Relaxed structures: La2Ti2O7

In La2Ti2O7, one Ti atom in 8 was replaced by Al, Nb or Sb. All runs used one cell of 44 atoms, in which the atoms and the lattice relaxed.

Al substituting for Ti in La2Ti2O7 (Fd-3m), 1 in 8, spin-polarized, relaxed in PBEsol (Quantum ESPRESSO):
{"group": "P2/m", "cell": {"a": 7.32, "b": 7.334, "c": 10.358, "beta": 90.24}, "sites": [["Al", "1d", 0.5, 0, 0], ["La", "1b", 0, 0.5, 0], ["La", "1c", 0, 0, 0.5], ["La", "1e", 0.5, 0.5, 0], ["La", "1g", 0.5, 0, 0.5], ["La", "4o", 0.2485, 0.2487, 0.2488], ["O", "2m", 0.2499, 0, 0.3751], ["O", "2m", 0.2513, 0, 0.0725], ["O", "2m", 0.2513, 0, 0.6767], ["O", "2n", 0.2504, 0.5, 0.1251], ["O", "2n", 0.2508, 0.5, 0.4274], ["O", "2n", 0.2527, 0.5, 0.8239], ["O", "4o", 0.0515, 0.3017, 0.6251], ["O", "4o", 0.0524, 0.1987, 0.8751], ["O", "4o", 0.4472, 0.195, 0.8761], ["O", "4o", 0.4491, 0.3021, 0.6255], ["Ti", "1a", 0, 0, 0], ["Ti", "1f", 0, 0.5, 0.5], ["Ti", "1h", 0.5, 0.5, 0.5], ["Ti", "4o", 0.2572, 0.2475, 0.7541]]}

Nb substituting for Ti in La2Ti2O7 (Fd-3m), 1 in 8, spin-polarized, relaxed in PBEsol (Quantum ESPRESSO):
{"group": "P2/m", "cell": {"a": 7.37, "b": 7.349, "c": 10.409, "beta": 90.26}, "sites": [["La", "1b", 0, 0.5, 0], ["La", "1c", 0, 0, 0.5], ["La", "1e", 0.5, 0.5, 0], ["La", "1g", 0.5, 0, 0.5], ["La", "4o", 0.2498, 0.2529, 0.2532], ["Nb", "1a", 0, 0, 0], ["O", "2m", 0.2497, 0, 0.375], ["O", "2m", 0.2505, 0, 0.0746], ["O", "2m", 0.2511, 0, 0.6764], ["O", "2n", 0.2501, 0.5, 0.4258], ["O", "2n", 0.2501, 0.5, 0.1249], ["O", "2n", 0.2506, 0.5, 0.8231], ["O", "4o", 0.0508, 0.1995, 0.8748], ["O", "4o", 0.0519, 0.3016, 0.6248], ["O", "4o", 0.4477, 0.1977, 0.8749], ["O", "4o", 0.4494, 0.3011, 0.6249], ["Ti", "1d", 0.5, 0, 0], ["Ti", "1f", 0, 0.5, 0.5], ["Ti", "1h", 0.5, 0.5, 0.5], ["Ti", "4o", 0.2564, 0.2519, 0.7463]]}

Sb substituting for Ti in La2Ti2O7 (Fd-3m), 1 in 8, spin-polarized, relaxed in PBEsol (Quantum ESPRESSO):
{"group": "P2/m", "cell": {"a": 7.371, "b": 7.382, "c": 10.428, "beta": 90.04}, "sites": [["La", "1b", 0, 0.5, 0], ["La", "1c", 0, 0, 0.5], ["La", "1e", 0.5, 0.5, 0], ["La", "1g", 0.5, 0, 0.5], ["La", "4o", 0.2456, 0.254, 0.2547], ["O", "2m", 0.2415, 0, 0.0811], ["O", "2m", 0.2493, 0, 0.6761], ["O", "2m", 0.2497, 0, 0.3751], ["O", "2n", 0.2455, 0.5, 0.8193], ["O", "2n", 0.2486, 0.5, 0.4272], ["O", "2n", 0.2494, 0.5, 0.1254], ["O", "4o", 0.0514, 0.3024, 0.6237], ["O", "4o", 0.0563, 0.1986, 0.8753], ["O", "4o", 0.4476, 0.3028, 0.6233], ["O", "4o", 0.4523, 0.2102, 0.8703], ["Sb", "1d", 0.5, 0, 0], ["Ti", "1a", 0, 0, 0], ["Ti", "1f", 0, 0.5, 0.5], ["Ti", "1h", 0.5, 0.5, 0.5], ["Ti", "4o", 0.248, 0.252, 0.7479]]}
